Orthorhombic NdTbCo2O6 from first principles

The starting structure is that of LaSmCr2O6 (Pmc21), with La replaced by Nd, Cr replaced by Co, and Sm replaced by Tb.

Method
VASP relaxed the atoms and the lattice in PBE+U, with PBE PAW potentials (O, Co, Nd_3, Tb_3), a 520 eV cutoff, Gaussian smearing of 0.05 eV, U = 3.32 eV on Co d and 3×4×4 k-points along the computed cell's own vectors. r2SCAN was run once at that geometry, with no U, from the same starting spins. The spins are collinear and spin–orbit coupling is left out, so no moment has an orbital part. An atom's moment is the part within a sphere round it, so the atoms' moments needn't add up to the cell's. In a test, such moments on V to Ni lay typically 0.2 to 0.4 μB from measured ordered moments. In a test, a search of spin orders like the one below ended with antiparallel spins for three in four known antiferromagnets, and with parallel ones for seven in eight ferromagnets.

Computing times, on virtual CPUs of a shared Intel Xeon server
Method | k-points | Work | Runs | Total CPU time
PBE+U (VASP) | 3×4×4 | 1 cell of 20 atoms, relaxed | 14 | 19 h
r2SCAN (VASP) | 3×4×4 | 1 cell of 20 atoms, fixed geometry | 1 | 5.3 h
A total includes any relaxation, mostly from another method's geometry, and further runs for band edges, spin states, other properties or references, whose cells and meshes can differ.

The 4f electrons of Nd are frozen in the core, as in Nd³⁺, so no computed moment includes theirs. By Hund's rules the free ion has 3.27 μB, from spin and orbit together, and a crystal's field can lower that. The 4f electrons of Tb are frozen in the core, as in Tb³⁺, so no computed moment includes theirs. By Hund's rules the free ion has 9 μB, from spin and orbit together, and a crystal's field can lower that. In a metal, r2SCAN tends to overstate moments. The PBE+U formation energy is against the pure elements, each relaxed by the same method but with no U on Co. It includes the fitted corrections of Wang et al. (2021) that the Materials Project uses: −0.687 eV for each O and −1.638 eV for each Co. In a test on known compounds, such values lay typically 0.05 eV per atom from measured enthalpies, and over 0.18 in one case of ten. It doesn't show whether the crystal is stable against other compounds.

Results
Property | Method and value
Net spin moment of the 20-atom cell, without the 4f electrons of Nd and Tb | PBE+U gives 8.00 μB, r2SCAN gives 8.00 μB
Formation energy | PBE+U gives −2.601 eV/atom
Volume | PBE+U gives 11.35 Å³ per atom

In PBE+U the state given has parallel spins, and no gap or one of under 0.1 eV. Its spins started with sizes of 4 μB on Co. The crystal was first relaxed from a start with parallel spins, and two other patterns of signs were then tried at that geometry. The first state is the one given. The nearest other had antiparallel spins that cancel, and lay 15 meV per atom of Co above it. An order that wasn't tried may lie lower. The same was done from low starting moments on Co, which ended 6 meV per atom higher, with no moment on Co. The relaxation kept the symmetry of the atoms and their starting spins. Any distortions of under 0.02 Å were then averaged out.

Structure
The crystal is orthorhombic, Pmc21 (No. 26), with a = 7.671 Å, b = 5.281 Å, c = 5.602 Å. These and the sites are of the conventional cell, and the computed one has 20 atoms.

Element | Site | Position | Spin moment in PBE+U, without the 4f electrons of Nd and Tb (μB) | Spin moment in r2SCAN, without the 4f electrons of Nd and Tb (μB)
O | 4c | 0.1967, 0.4542, 0.3043 | −0.03 | 0.02
O | 4c | 0.2903, 0.0475, 0.6973 | −0.04 | 0.01
O | 2a | 0, 0.1527, 0.9740 | −0.04 | 0.04
O | 2b | 1/2, 0.3277, 0.0134 | −0.03 | 0.03
Co | 4c | 0.2456, 0.2481, 0.0008 | 2.09 | 1.91
Nd | 2b | 1/2, 0.2338, 0.4346 | 0.01 | 0.00
Tb | 2a | 0, 0.7314, 0.0734 | 0.02 | 0.01